Crystal record: K2PuCl6 (P-3m1)

K2PuCl6 was modelled from Cs2PuCl6 (P-3m1) by replacing Cs by K.

Method
We optimised the atoms and lattice with plane-wave PBEsol in our DFT code, keeping the symmetry. For comparison we relaxed it with the hybrid HSE06 (our DFT code).

Computing times, on virtual CPUs of a shared AMD EPYC server
Method | k-points | One run
PBEsol (our DFT code) | 4×4×4 | 42 s on 1 CPU
HLE17 (VASP) | 4×4×4 | not given
HISS (our DFT code) | 3×3×3 | 2.4 min on 8 CPUs
HSE06 (our DFT code) | 3×3×3 | 2.3 min on 6 CPUs
One run is the wall time to compute the 9-atom cell from scratch, at fixed geometry with those k-points, plus any analysis of its bands, orbitals and charges, which differs between methods. Semilocal runs correct the energies, forces and stresses of HISS (our DFT code) and HSE06 (our DFT code) for a coarse k-mesh, and a single run's time leaves them out.

A machine-learned potential finds that this structure, once disturbed, distorts and gains at least 26 meV per atom. In compounds of U, Np and Pu the orbital moment opposes the spin and is usually the larger, so a spin moment doesn't compare with a measured moment. Spin-orbit coupling is strong in a 5f shell, and a method leaves it out unless its name or settings say otherwise. Spin-orbit coupling splits 5f bands by about 1 eV, so the gaps, masses and densities of states of a method without it are rough. Energies that count from Pu use its fcc form with parallel spins, and not the stable α phase. PBEsol: Without a Hubbard U, the 5f levels lie too near the Fermi level, and PBEsol's volumes for magnetic 5f compounds are typically 4 to 5% below the measured ones. HSE06: A partly filled 5f shell can settle in one of several states, which need not be the lowest, nor the same in every cell. The HSE06 k-mesh is coarse, which can put its gap about 0.05 eV off. Bulk K2PuCl6 was computed with parallel spins. At its relaxed geometry under PBEsol, the lower of two antiparallel starts ends within 15 meV per magnetic atom, so the true order is left open.

Structure
The crystal is trigonal (P-3m1). Its primitive cell in JSON:
{"lattice_angstrom": [[7.1644, 0.0, 0.0], [-3.5822, 6.2045, 0.0], [0.0, 0.0, 5.7742]], "species": ["Cl", "Cl", "Cl", "Cl", "Cl", "Cl", "K", "K", "Pu"], "fractional": [[0.8273, 0.1727, 0.7565], [0.6545, 0.8273, 0.2435], [0.3455, 0.1727, 0.7565], [0.1727, 0.3455, 0.2435], [0.1727, 0.8273, 0.2435], [0.8273, 0.6545, 0.7565], [0.6667, 0.3333, 0.24], [0.3333, 0.6667, 0.76], [0.0, 0.0, 0.0]]}

Properties
Band gap (eV): PBEsol gives 0.28, HSE06 gives 2.83
Formation energy (eV/atom): PBEsol gives −1.921
Spin moment per atom (μB): PBEsol gives 0.44, HSE06 gives 0.44
Volume per atom (Å³): PBEsol gives 28.52, HSE06 gives 30.81

The PBEsol gap is so narrow that the bands may be crossed or inverted. The hybrid HISS in our DFT code disagrees on the band gap, giving 3.79 eV. r2SCAN in our DFT code has no result, as its electronic state failed the program's own checks.

Stability
At 0 K, PBEsol finds it unstable, with imaginary vibration at the zone centre (down to 50i cm⁻¹).